Relaxed structures: GeSi12C

Biaxial strain was applied to GeSi12C in the (0001) plane. Positive strain is tensile. Indices refer to the conventional cell of the ordered crystal (R3m). The atoms and the rest of the lattice relaxed, so that the only stress is the imposed one.

GeSi12C (R3m), relaxed in PBEsol (Quantum ESPRESSO):
{"group": "R3m", "cell": {"a": 3.754, "c": 64.709}, "sites": [["C", "3a", 0, 0, 0.9274], ["Ge", "3a", 0, 0, 0.0343], ["Si", "3a", 0, 0, 0.0712], ["Si", "3a", 0, 0, 0.1819], ["Si", "3a", 0, 0, 0.2181], ["Si", "3a", 0, 0, 0.3179], ["Si", "3a", 0, 0, 0.3541], ["Si", "3a", 0, 0, 0.4662], ["Si", "3a", 0, 0, 0.5025], ["Si", "3a", 0, 0, 0.6024], ["Si", "3a", 0, 0, 0.6386], ["Si", "3a", 0, 0, 0.7505], ["Si", "3a", 0, 0, 0.7868], ["Si", "3a", 0, 0, 0.8979]]}

GeSi12C (R3m), +0.5% biaxial strain in the (0001) plane, relaxed in r2SCAN (VASP):
{"group": "R3m", "cell": {"a": 3.783, "c": 64.608}, "sites": [["C", "3a", 0, 0, 0.0727], ["Ge", "3a", 0, 0, 0.9658], ["Si", "3a", 0, 0, 0.1023], ["Si", "3a", 0, 0, 0.2131], ["Si", "3a", 0, 0, 0.2495], ["Si", "3a", 0, 0, 0.3611], ["Si", "3a", 0, 0, 0.3974], ["Si", "3a", 0, 0, 0.4975], ["Si", "3a", 0, 0, 0.5339], ["Si", "3a", 0, 0, 0.6457], ["Si", "3a", 0, 0, 0.682], ["Si", "3a", 0, 0, 0.7819], ["Si", "3a", 0, 0, 0.8183], ["Si", "3a", 0, 0, 0.9287]]}

GeSi12C (R3m), +0.5% biaxial strain in the (0001) plane, relaxed in PBEsol (Quantum ESPRESSO):
{"group": "R3m", "cell": {"a": 3.773, "c": 64.565}, "sites": [["C", "3a", 0, 0, 0.9274], ["Ge", "3a", 0, 0, 0.0342], ["Si", "3a", 0, 0, 0.0713], ["Si", "3a", 0, 0, 0.1818], ["Si", "3a", 0, 0, 0.2182], ["Si", "3a", 0, 0, 0.3179], ["Si", "3a", 0, 0, 0.3542], ["Si", "3a", 0, 0, 0.4662], ["Si", "3a", 0, 0, 0.5025], ["Si", "3a", 0, 0, 0.6024], ["Si", "3a", 0, 0, 0.6387], ["Si", "3a", 0, 0, 0.7505], ["Si", "3a", 0, 0, 0.7869], ["Si", "3a", 0, 0, 0.8979]]}

GeSi12C (R3m), +1% biaxial strain in the (0001) plane, relaxed in r2SCAN (VASP):
{"group": "R3m", "cell": {"a": 3.802, "c": 64.483}, "sites": [["C", "3a", 0, 0, 0.0727], ["Ge", "3a", 0, 0, 0.9658], ["Si", "3a", 0, 0, 0.1024], ["Si", "3a", 0, 0, 0.2131], ["Si", "3a", 0, 0, 0.2496], ["Si", "3a", 0, 0, 0.361], ["Si", "3a", 0, 0, 0.3974], ["Si", "3a", 0, 0, 0.4975], ["Si", "3a", 0, 0, 0.534], ["Si", "3a", 0, 0, 0.6456], ["Si", "3a", 0, 0, 0.6821], ["Si", "3a", 0, 0, 0.7819], ["Si", "3a", 0, 0, 0.8184], ["Si", "3a", 0, 0, 0.9286]]}

GeSi12C (R3m), +1% biaxial strain in the (0001) plane, relaxed in PBEsol (Quantum ESPRESSO):
{"group": "R3m", "cell": {"a": 3.792, "c": 64.423}, "sites": [["C", "3a", 0, 0, 0.9274], ["Ge", "3a", 0, 0, 0.0342], ["Si", "3a", 0, 0, 0.0713], ["Si", "3a", 0, 0, 0.1818], ["Si", "3a", 0, 0, 0.2182], ["Si", "3a", 0, 0, 0.3178], ["Si", "3a", 0, 0, 0.3542], ["Si", "3a", 0, 0, 0.4661], ["Si", "3a", 0, 0, 0.5026], ["Si", "3a", 0, 0, 0.6025], ["Si", "3a", 0, 0, 0.6388], ["Si", "3a", 0, 0, 0.7504], ["Si", "3a", 0, 0, 0.7869], ["Si", "3a", 0, 0, 0.8978]]}

GeSi12C (R3m), +1.5% biaxial strain in the (0001) plane, relaxed in r2SCAN (VASP):
{"group": "R3m", "cell": {"a": 3.821, "c": 64.36}, "sites": [["C", "3a", 0, 0, 0.0728], ["Ge", "3a", 0, 0, 0.9658], ["Si", "3a", 0, 0, 0.1024], ["Si", "3a", 0, 0, 0.213], ["Si", "3a", 0, 0, 0.2496], ["Si", "3a", 0, 0, 0.361], ["Si", "3a", 0, 0, 0.3973], ["Si", "3a", 0, 0, 0.4974], ["Si", "3a", 0, 0, 0.534], ["Si", "3a", 0, 0, 0.6456], ["Si", "3a", 0, 0, 0.6821], ["Si", "3a", 0, 0, 0.7819], ["Si", "3a", 0, 0, 0.8184], ["Si", "3a", 0, 0, 0.9286]]}

GeSi12C (R3m), +1.5% biaxial strain in the (0001) plane, relaxed in PBEsol (Quantum ESPRESSO):
{"group": "R3m", "cell": {"a": 3.811, "c": 64.284}, "sites": [["C", "3a", 0, 0, 0.9274], ["Ge", "3a", 0, 0, 0.0341], ["Si", "3a", 0, 0, 0.0714], ["Si", "3a", 0, 0, 0.1817], ["Si", "3a", 0, 0, 0.2182], ["Si", "3a", 0, 0, 0.3178], ["Si", "3a", 0, 0, 0.3543], ["Si", "3a", 0, 0, 0.4661], ["Si", "3a", 0, 0, 0.5026], ["Si", "3a", 0, 0, 0.6025], ["Si", "3a", 0, 0, 0.6389], ["Si", "3a", 0, 0, 0.7504], ["Si", "3a", 0, 0, 0.787], ["Si", "3a", 0, 0, 0.8977]]}

GeSi12C (R3m), +1.5% biaxial strain in the (0001) plane, other dimensions held, relaxed in r2SCAN (VASP):
{"group": "R3m", "cell": {"a": 3.821, "c": 64.736}, "sites": [["C", "3a", 0, 0, 0.0728], ["Ge", "3a", 0, 0, 0.9658], ["Si", "3a", 0, 0, 0.1024], ["Si", "3a", 0, 0, 0.2131], ["Si", "3a", 0, 0, 0.2496], ["Si", "3a", 0, 0, 0.361], ["Si", "3a", 0, 0, 0.3973], ["Si", "3a", 0, 0, 0.4975], ["Si", "3a", 0, 0, 0.534], ["Si", "3a", 0, 0, 0.6456], ["Si", "3a", 0, 0, 0.6821], ["Si", "3a", 0, 0, 0.7819], ["Si", "3a", 0, 0, 0.8184], ["Si", "3a", 0, 0, 0.9286]]}

GeSi12C (R3m), +1.5% biaxial strain in the (0001) plane, other dimensions held, relaxed in PBEsol (Quantum ESPRESSO):
{"group": "R3m", "cell": {"a": 3.811, "c": 64.709}, "sites": [["C", "3a", 0, 0, 0.9273], ["Ge", "3a", 0, 0, 0.0342], ["Si", "3a", 0, 0, 0.0713], ["Si", "3a", 0, 0, 0.1818], ["Si", "3a", 0, 0, 0.2182], ["Si", "3a", 0, 0, 0.3178], ["Si", "3a", 0, 0, 0.3542], ["Si", "3a", 0, 0, 0.4661], ["Si", "3a", 0, 0, 0.5026], ["Si", "3a", 0, 0, 0.6025], ["Si", "3a", 0, 0, 0.6388], ["Si", "3a", 0, 0, 0.7504], ["Si", "3a", 0, 0, 0.7869], ["Si", "3a", 0, 0, 0.8978]]}
